Relaxed structures: WMoSi4

Films of WMoSi4 with (010) faces were cut to different thicknesses. Each has the bulk's composition, and bare surfaces. Indices refer to the conventional cell of the ordered crystal (P21/m). On the tetragonal axes of the simpler crystal in which Mo and W aren't told apart, (010) is of the type {110}. The in-plane lattice was held at the bulk's, and all atoms relaxed.

The (010) surface of WMoSi4 (P21/m), 4.5 Å film, relaxed in PBEsol (GPAW):
12
Lattice="7.836 0.0005 0 -0.0065 4.5205 0 0 0 15.2624" pbc="T T F"
Si 5.621 0.55 6.302
Si 4.261 2.76 6.349
Si 0.385 0.606 6.496
Si 1.648 2.771 6.556
Mo 6.886 2.837 6.557
W 3.039 0.483 6.778
W 4.79 4.038 8.485
Mo 0.944 1.685 8.705
Si 6.182 1.75 8.707
Si 7.444 3.915 8.766
Si 3.569 1.761 8.913
Si 2.209 3.971 8.961

The (010) surface of WMoSi4 (P21/m), 6.8 Å film, relaxed in PBEsol (GPAW):
18
Lattice="7.836 0.0005 0 -0.0065 4.5205 0 0 0 17.5247" pbc="T T F"
Si 0.336 0.58 6.498
Si 5.538 0.551 6.486
Si 1.62 2.806 6.487
Si 4.252 2.845 6.474
W 2.938 0.565 6.611
Mo 6.853 2.826 6.603
Mo 0.975 1.695 8.762
Si 3.58 1.69 8.762
Si 6.212 1.708 8.762
Si 7.498 3.938 8.762
Si 2.282 3.967 8.762
W 4.892 3.956 8.762
W 2.938 0.565 10.914
Mo 6.853 2.826 10.922
Si 0.336 0.58 11.026
Si 5.538 0.551 11.039
Si 1.62 2.806 11.038
Si 4.252 2.845 11.051

The (010) surface of WMoSi4 (P21/m), 9.0 Å film, relaxed in PBEsol (GPAW):
24
Lattice="7.836 0.0005 0 -0.0065 4.5205 0 0 0 19.7871" pbc="T T F"
Si 5.529 0.534 6.474
Si 0.348 0.597 6.49
Si 1.612 2.79 6.478
Si 4.259 2.859 6.462
W 2.937 0.563 6.614
Mo 6.855 2.827 6.606
Si 3.583 1.693 8.748
Si 6.21 1.701 8.741
Si 7.504 3.948 8.747
Mo 0.977 1.694 8.784
Si 2.277 3.961 8.754
W 4.892 3.957 8.775
Si 0.326 0.573 11.04
W 2.938 0.564 11.012
Si 5.553 0.56 11.033
Si 1.619 2.82 11.046
Si 4.247 2.828 11.039
Mo 6.853 2.827 11.003
Mo 0.974 1.694 13.181
W 4.892 3.958 13.174
Si 3.571 1.662 13.325
Si 6.217 1.731 13.309
Si 7.481 3.924 13.298
Si 2.3 3.987 13.313
